Relaxed structures: HI3

Hydrostatic pressure was applied to HI3. The atoms and the lattice relaxed at each pressure.

HI3 (P21/m), unstable to distortion according to a learned potential, relaxed in HSE06+D3 (VASP):
{"group": "P2_1/m", "cell": {"a": 6.027, "b": 4.635, "c": 12.489, "beta": 103.14}, "sites": [["H", "2e", 0.029, 0.75, 0.1508], ["I", "2e", 0.1462, 0.25, 0.4259], ["I", "2e", 0.2408, 0.25, 0.9042], ["I", "2e", 0.4079, 0.25, 0.28]]}

HI3 (P21/m), unstable to distortion according to a learned potential, relaxed in rev-vdW-DF2 (Quantum ESPRESSO):
{"group": "P2_1/m", "cell": {"a": 5.791, "b": 4.392, "c": 11.985, "beta": 103.23}, "sites": [["H", "2e", 0.1087, 0.75, 0.1612], ["I", "2e", 0.1465, 0.75, 0.7278], ["I", "2e", 0.2774, 0.25, 0.4325], ["I", "2e", 0.33, 0.75, 0.0956]]}

HI3 (P21/m), at 1.5 GPa, relaxed in HSE06+D3 (VASP):
{"group": "P2_1/m", "cell": {"a": 5.667, "b": 4.253, "c": 11.557, "beta": 102.94}, "sites": [["H", "2e", 0.0895, 0.75, 0.1534], ["I", "2e", 0.1572, 0.75, 0.7278], ["I", "2e", 0.2681, 0.25, 0.4279], ["I", "2e", 0.3222, 0.75, 0.0935]]}

HI3 (P21/m), at 1.5 GPa, relaxed in rev-vdW-DF2 (Quantum ESPRESSO):
{"group": "P2_1/m", "cell": {"a": 5.589, "b": 4.162, "c": 11.339, "beta": 102.28}, "sites": [["H", "2e", 0.0844, 0.75, 0.1639], ["I", "2e", 0.1672, 0.75, 0.7327], ["I", "2e", 0.2699, 0.25, 0.4325], ["I", "2e", 0.3162, 0.75, 0.0939]]}

HI3 (P21/m), at 1.5 GPa, relaxed in r2SCAN+D3(BJ) (VASP):
{"group": "P2_1/m", "cell": {"a": 5.632, "b": 4.192, "c": 11.344, "beta": 102.32}, "sites": [["H", "2e", 0.0846, 0.75, 0.1586], ["I", "2e", 0.1629, 0.75, 0.7306], ["I", "2e", 0.2674, 0.25, 0.4293], ["I", "2e", 0.3172, 0.75, 0.0944]]}

HI3 (P21/m), at 3 GPa, relaxed in HSE06+D3 (VASP):
{"group": "P2_1/m", "cell": {"a": 5.521, "b": 4.092, "c": 11.126, "beta": 102.22}, "sites": [["H", "2e", 0.076, 0.75, 0.1562], ["I", "2e", 0.1691, 0.75, 0.7307], ["I", "2e", 0.2647, 0.25, 0.4285], ["I", "2e", 0.3159, 0.75, 0.0933]]}

HI3 (P21/m), at 3 GPa, relaxed in rev-vdW-DF2 (Quantum ESPRESSO):
{"group": "P2_1/m", "cell": {"a": 5.467, "b": 3.99, "c": 11.085, "beta": 101.68}, "sites": [["H", "2e", 0.0714, 0.75, 0.1657], ["I", "2e", 0.1798, 0.75, 0.7357], ["I", "2e", 0.2681, 0.25, 0.4317], ["I", "2e", 0.3076, 0.75, 0.0916]]}

HI3 (P21/m), at 3 GPa, relaxed in r2SCAN+D3(BJ) (VASP):
{"group": "P2_1/m", "cell": {"a": 5.518, "b": 4.065, "c": 11.02, "beta": 101.86}, "sites": [["H", "2e", 0.073, 0.75, 0.1605], ["I", "2e", 0.1728, 0.75, 0.7328], ["I", "2e", 0.2649, 0.25, 0.4294], ["I", "2e", 0.3115, 0.75, 0.0939]]}

HI3 (P21/m), at 4.5 GPa, relaxed in HSE06+D3 (VASP):
{"group": "P2_1/m", "cell": {"a": 5.426, "b": 3.986, "c": 10.842, "beta": 101.74}, "sites": [["H", "2e", 0.067, 0.75, 0.1587], ["I", "2e", 0.177, 0.75, 0.7326], ["I", "2e", 0.2625, 0.25, 0.4288], ["I", "2e", 0.3114, 0.75, 0.0931]]}

HI3 (P21/m), at 4.5 GPa, relaxed in rev-vdW-DF2 (Quantum ESPRESSO):
{"group": "P2_1/m", "cell": {"a": 5.415, "b": 3.876, "c": 10.842, "beta": 101.41}, "sites": [["H", "2e", 0.0618, 0.75, 0.1672], ["I", "2e", 0.188, 0.75, 0.7373], ["I", "2e", 0.2678, 0.25, 0.4306], ["I", "2e", 0.3022, 0.75, 0.0914]]}

HI3 (P21/m), at 4.5 GPa, relaxed in r2SCAN+D3(BJ) (VASP):
{"group": "P2_1/m", "cell": {"a": 5.436, "b": 3.976, "c": 10.794, "beta": 101.54}, "sites": [["H", "2e", 0.0646, 0.75, 0.1623], ["I", "2e", 0.1799, 0.75, 0.7344], ["I", "2e", 0.2632, 0.25, 0.4295], ["I", "2e", 0.3072, 0.75, 0.0936]]}

HI3 (P21/m), at 6 GPa, relaxed in HSE06+D3 (VASP):
{"group": "P2_1/m", "cell": {"a": 5.357, "b": 3.904, "c": 10.635, "beta": 101.45}, "sites": [["H", "2e", 0.0595, 0.75, 0.1602], ["I", "2e", 0.1832, 0.75, 0.7339], ["I", "2e", 0.2613, 0.25, 0.4289], ["I", "2e", 0.308, 0.75, 0.093]]}

HI3 (P21/m), at 6 GPa, relaxed in rev-vdW-DF2 (Quantum ESPRESSO):
{"group": "P2_1/m", "cell": {"a": 5.423, "b": 3.752, "c": 10.62, "beta": 101.18}, "sites": [["H", "2e", 0.0537, 0.75, 0.1667], ["I", "2e", 0.1927, 0.75, 0.7379], ["I", "2e", 0.2697, 0.25, 0.4293], ["I", "2e", 0.2991, 0.75, 0.0917]]}

HI3 (P21/m), at 6 GPa, relaxed in r2SCAN+D3(BJ) (VASP):
{"group": "P2_1/m", "cell": {"a": 5.374, "b": 3.908, "c": 10.609, "beta": 101.32}, "sites": [["H", "2e", 0.0583, 0.75, 0.164], ["I", "2e", 0.1853, 0.75, 0.7356], ["I", "2e", 0.2619, 0.25, 0.4295], ["I", "2e", 0.3042, 0.75, 0.0935]]}
